Crystal record: RuLiZn2 (P4/mmm)

RuLiZn2 was built from RuCuZn2 (P4/mmm) by replacing Cu by Li.

r2SCAN: meta-GGA DFT, gave the structure
HSE06: hybrid DFT, relaxed for itself

Computing times, on virtual CPUs of a shared AMD EPYC server
Method | k-points | One run
r2SCAN | 9×9×11 | 24 s on 1 CPU
r2SCAN+SOC | 9×9×11 | 30 s on 1 CPU
HSE06 | 7×7×9 | 34 s on 2 CPUs
PBEsol+DMFT (w2dynamics) | 20×14×14 | not given
One run is the wall time to compute the 4-atom cell from scratch, at fixed geometry with those k-points, plus any analysis of its bands, orbitals and charges, which differs between methods. DMFT's k-points and times are for primitive cells, which can have fewer atoms, and one run covers its bands and all the iterations of its loop.

The plasma energy is the unscreened one, from the bands' slopes on the Fermi surface, which was sampled on a fine grid of its own, and not on the k-mesh. It is not the plasmon's energy, which is shifted by transitions between bands. Among metals that have been measured, Drude fits to optical data mostly come within 10% of such values for simple and noble metals. They are up to about 40% lower for transition metals and their compounds, and lower still for strongly correlated ones. The mean over directions is a root mean square. The resistivity is only the part that phonons cause in a perfect, ordered crystal, by the Boltzmann equation with harmonic phonons and no thermal expansion. In tests, half of 74 compounds measured 1.1 to 2 times r2SCAN's value, or 1.2 to 2.1 times PBEsol's, in part from their defects. A quarter measured more, carbides often several times as much, and a few about a third less than was computed. The mean over directions is the inverse of the mean conductivity, and is near a polycrystal's value. HSE06 tends to make a metal's bands too wide and its moments too large, so a GGA is often nearer to measurement.

The crystal is tetragonal (P4/mmm). Its primitive cell in extended XYZ format, in Å:
4
Lattice="4.1163 0 0 0 4.1163 0 0 0 3.1054" pbc="T T T"
Li 2.058 2.058 0
Zn 0 2.058 1.553
Zn 2.058 0 1.553
Ru 0 0 0

At 0 K, r2SCAN finds no imaginary vibration in a supercell of 144 atoms, though the machine-learned potential MACE-MPA-0 finds a vibration that is very soft or unstable.

Property | r2SCAN | HSE06
Formation energy (eV/atom) | −0.196 | −0.206
Volume per atom (Å³) | 13.15 | 13.29
Resistivity from phonons at 300 K (mean over directions), in μΩ cm | 7.02 | n/a
Drude plasma energy (mean over directions), in eV | 5.52 | n/a

It has no band gap in r2SCAN, and the states at the Fermi level are mainly Ru d. It has none in HSE06 either. Dynamical mean-field theory (PBEsol+DMFT in w2dynamics; U = 4.7 eV and J = 0.62 eV on Ru d) describes the paramagnet at 600 K. Such results depend on U and J. The paramagnet is a Fermi liquid. It has a mass enhancement of 1.2 and no large unscreened d moment.